Relaxed structures: In3GaAs4

One point defect at a time was put into In3GaAs4: In-on-Ga antisite; As vacancy (site 4 of 5); As interstitial. The perfect cell has 32 atoms. Its lattice was held, and the atoms relaxed.

A neutral In-on-Ga antisite in In3GaAs4 (P-4m2), 32-atom cell, relaxed in r2SCAN:
32
Lattice="-4.2371 4.2371 0 -4.2371 -4.2371 0 4.2371 0 24.0537" pbc="T T T"
In -4.237 -2.119 1.484
In -4.237 2.119 1.484
As -2.119 -2.018 3.032
As -2.119 2.018 3.032
In -6.356 0 4.457
Ga -2.119 0 4.456
As -4.136 0 5.882
As -0.101 0 5.882
In -4.237 -2.119 7.43
In -4.237 2.119 7.43
As -2.119 -2.142 8.974
As -2.119 2.142 8.974
In -6.356 0 10.545
In -2.119 0 10.492
As -4.223 0 12.063
As -0.014 0 12.063
In 0 -2.119 13.607
In 0 2.119 13.607
As -2.119 -2.123 15.152
As -2.119 2.123 15.152
In -2.119 0 16.689
In 2.119 0 16.701
As -4.233 0 18.248
As -0.004 0 18.248
Ga 0 -2.119 19.573
Ga 0 2.119 19.573
As -2.119 -2.13 20.898
As -2.119 2.13 20.898
In -2.119 0 22.428
In 2.119 0 22.474
As -4.215 0 23.994
As -0.022 0 23.994

A neutral In-on-Ga antisite in In3GaAs4 (P-4m2), 32-atom cell, relaxed in PBEsol:
32
Lattice="-4.2276 4.2276 0 -4.2276 -4.2276 0 4.2276 0 23.9719" pbc="T T T"
In -4.228 -2.114 1.478
In -4.228 2.114 1.478
As -2.114 -2.015 3.02
As -2.114 2.015 3.02
In -6.341 0 4.442
Ga -2.114 0 4.441
As -4.128 0 5.863
As -0.099 0 5.863
In -4.228 -2.114 7.406
In -4.228 2.114 7.406
As -2.114 -2.139 8.945
As -2.114 2.139 8.945
In -6.341 0 10.512
In -2.114 0 10.454
As -4.212 0 12.022
As -0.016 0 12.022
In 0 -2.114 13.561
In 0 2.114 13.561
As -2.114 -2.119 15.099
As -2.114 2.119 15.099
In -2.114 0 16.629
In 2.114 0 16.644
As -4.222 0 18.185
As -0.005 0 18.185
Ga 0 -2.114 19.506
Ga 0 2.114 19.506
As -2.114 -2.126 20.827
As -2.114 2.126 20.827
In -2.114 0 22.349
In 2.114 0 22.4
As -4.205 0 23.912
As -0.023 0 23.912

A neutral As vacancy (site 4 of 5) in In3GaAs4 (P-4m2), 32-atom cell, spin-polarized, relaxed in r2SCAN:
31
Lattice="-4.2371 4.2371 0 -4.2371 -4.2371 0 4.2371 0 24.0537" pbc="T T T"
As -4.246 -0.108 0.067
As -4.254 4.129 0.067
In -4.226 -2.242 1.651
In -4.274 1.995 1.651
As -2.132 1.948 3.213
As -2.132 -2.308 3.28
Ga -6.369 -0.243 4.636
Ga -2.132 -0.15 4.585
As -4.213 -0.262 5.98
As -0.051 -0.262 5.98
In -4.11 -2.4 7.596
In -4.391 1.837 7.596
As -2.132 2.267 8.909
In -2.132 -3.604 9.742
In -2.132 0.595 10.869
As -4.485 0.176 11.826
As 0.222 0.176 11.826
In -0.015 -1.958 13.45
In -0.011 2.279 13.45
As -2.132 -1.978 15.034
As -2.132 2.204 15.032
In -2.132 0.1 16.649
In 2.106 0.094 16.597
As -4.262 0.034 18.213
As -0.001 0.034 18.213
Ga -0.011 -2.103 19.582
Ga -0.015 2.134 19.582
As -2.132 -2.133 20.94
As -2.132 2.097 20.947
In -2.132 -0.037 22.545
In 2.106 -0.027 22.536

A neutral As vacancy (site 4 of 5) in In3GaAs4 (P-4m2), 32-atom cell, spin-polarized, relaxed in PBEsol:
31
Lattice="-4.2276 4.2276 0 -4.2276 -4.2276 0 4.2276 0 23.9719" pbc="T T T"
As -4.236 -0.107 0.072
As -4.245 4.12 0.072
In -4.211 -2.236 1.652
In -4.27 1.992 1.652
As -2.127 1.947 3.205
As -2.127 -2.301 3.287
Ga -6.354 -0.245 4.637
Ga -2.127 -0.14 4.58
As -4.203 -0.265 5.976
As -0.051 -0.265 5.976
In -4.095 -2.397 7.585
In -4.386 1.83 7.585
As -2.127 2.277 8.888
In -2.127 -3.574 9.69
In -2.127 0.596 10.845
As -4.496 0.166 11.767
As 0.243 0.166 11.767
In -0.011 -1.965 13.387
In -0.014 2.263 13.387
As -2.127 -1.97 14.967
As -2.127 2.194 14.97
In 2.101 0.096 16.523
In -2.127 0.098 16.586
As -4.256 0.033 18.142
As 0.002 0.033 18.142
Ga -0.009 -2.097 19.51
Ga -0.016 2.13 19.51
As -2.127 -2.127 20.868
As -2.127 2.091 20.879
In -2.127 -0.039 22.472
In 2.101 -0.024 22.461

A neutral As interstitial in In3GaAs4 (P-4m2), 32-atom cell, spin-polarized, relaxed in r2SCAN:
33
Lattice="-4.2371 4.2371 0 -4.2371 -4.2371 0 4.2371 0 24.0537" pbc="T T T"
In -4.352 -2.139 1.41
In -4.291 2.111 1.42
As -2.211 -2.1 2.901
As -2.202 2.092 2.992
Ga -6.446 0.048 4.195
Ga -2.25 -0.052 4.295
As -0.054 -0.091 5.518
As -4.418 -0.134 5.57
In -4.207 1.991 7.064
In -4.443 -2.326 7.164
As -2.301 -1.149 7.911
As -2.217 2.067 8.88
As -1.212 -2.133 9.786
In -2.258 4.115 10.557
In -2.175 0.169 10.775
As -4.346 -0.083 12.184
As 0 0.102 12.251
In -0.018 -2.131 13.64
In 0.108 2.159 13.839
As -2.13 2.122 15.195
As -2.024 -2.105 15.319
In -2.127 0.048 16.781
In 2.096 -0.032 16.77
As -4.257 -0.008 18.297
As -0.015 0.012 18.312
Ga -0.04 -2.122 19.596
Ga -0.011 2.124 19.613
As -2.145 -2.123 20.921
As -2.153 2.12 20.887
In -2.167 0.012 22.425
In 2.06 -0.017 22.439
As 4.186 -0.016 23.944
As -0.064 -0.01 23.958

A neutral As interstitial in In3GaAs4 (P-4m2), 32-atom cell, spin-polarized, relaxed in PBEsol:
33
Lattice="-4.2276 4.2276 0 -4.2276 -4.2276 0 4.2276 0 23.9719" pbc="T T T"
In -4.322 -2.138 1.429
In -4.267 2.099 1.425
As -2.181 -2.092 2.919
As -2.185 2.083 3
Ga -6.411 0.04 4.202
Ga -2.222 -0.045 4.318
As -0.03 -0.081 5.543
As -4.385 -0.189 5.577
In -4.219 1.956 7.019
In -4.377 -2.335 7.24
As -2.254 -1.04 7.915
As -2.247 2.034 8.849
As -1.08 -2.118 9.768
In -6.531 -0.075 10.428
In -2.249 0.131 10.739
As -4.422 -0.088 12.122
As -0.032 0.112 12.156
In -0.02 -2.118 13.547
In 0.092 2.149 13.775
As -2.143 2.116 15.122
As -2.02 -2.095 15.235
In -2.138 0.047 16.708
In 2.079 -0.027 16.689
As -4.261 -0.009 18.223
As -0.026 0.013 18.233
Ga -0.044 -2.117 19.52
Ga -0.016 2.118 19.54
As -2.143 -2.119 20.849
As -2.151 2.115 20.816
In -2.159 0.011 22.353
In 2.061 -0.017 22.369
As -0.059 -0.018 23.886
As 4.184 -0.017 23.875
